Monoclinic Li2Mn3TaO8 from first principles

This crystal was built from Li2Mn3NbO8 (R-3m) by replacing Nb by Ta.

How was it computed?
VASP relaxed the cell in PBE, with PBE PAW potentials (Li_sv, O, Mn_pv, Ta_pv), a 520 eV cutoff, Gaussian smearing of 0.1 eV. A copy was also relaxed with the machine-learned potential PET-OMat-S.

Computing times, on virtual CPUs of a shared server
Method | k-points | One run
PBE (VASP) | 6×6×6 | 3.1 min on 16 CPUs
HSE06 (VASP) | 3×3×3 | 26 min on 16 CPUs
PET-OMat-S | n/a | under 1 s on 1 CPU
One run is the wall time to compute the 14-atom cell from scratch, at fixed geometry with those k-points, plus any analysis of its bands, orbitals and charges, which differs between methods.

PBE often misses the gap of magnetic compounds like this one. The formation energy's elemental references include antiferromagnetic fcc Mn. Bulk Li2Mn3TaO8 was computed with one antiparallel order, which can lower its symmetry. At its relaxed geometry under PBE, the parallel order ends about 100 meV per magnetic atom higher, and no other order was tried.

What does the calculation predict?
Property | Method and value
Formation energy (eV/atom) | PBE gives −2.072
Spin moment per atom (μB) | PBE gives 0.28
Volume per atom (Å³) | PBE gives 11.11, PET-OMat-S gives 11.42

It has no band gap in PBE.

What is known of its stability?
At 0 K, PET-OMat-S finds it unstable, with imaginary vibration at the zone centre (down to 182i cm⁻¹).

Where are the atoms?
data_Li2Mn3TaO8
_symmetry_space_group_name_H-M 'C2/m'
_symmetry_Int_Tables_number 12
_cell_length_a 10.087
_cell_length_b 6.146
_cell_length_c 6.162
_cell_angle_alpha 90
_cell_angle_beta 125.52
_cell_angle_gamma 90
loop_
_atom_site_label
_atom_site_fract_x
_atom_site_fract_y
_atom_site_fract_z
Li1 0.1218 0 0.3847
O1 0.7316 0 0.188
O2 0.2619 0 0.2687
O3 0.4844 0.2274 0.2452
Mn1 0.25 0.25 0
Mn2 0 0.5 0
Ta1 0 0.5 0.5

Li has 4 O at 1.92 to 2.14 Å; Ta has 6 O at 1.95 to 2.04 Å; Mn has 6 O at 1.91 to 2.21 Å.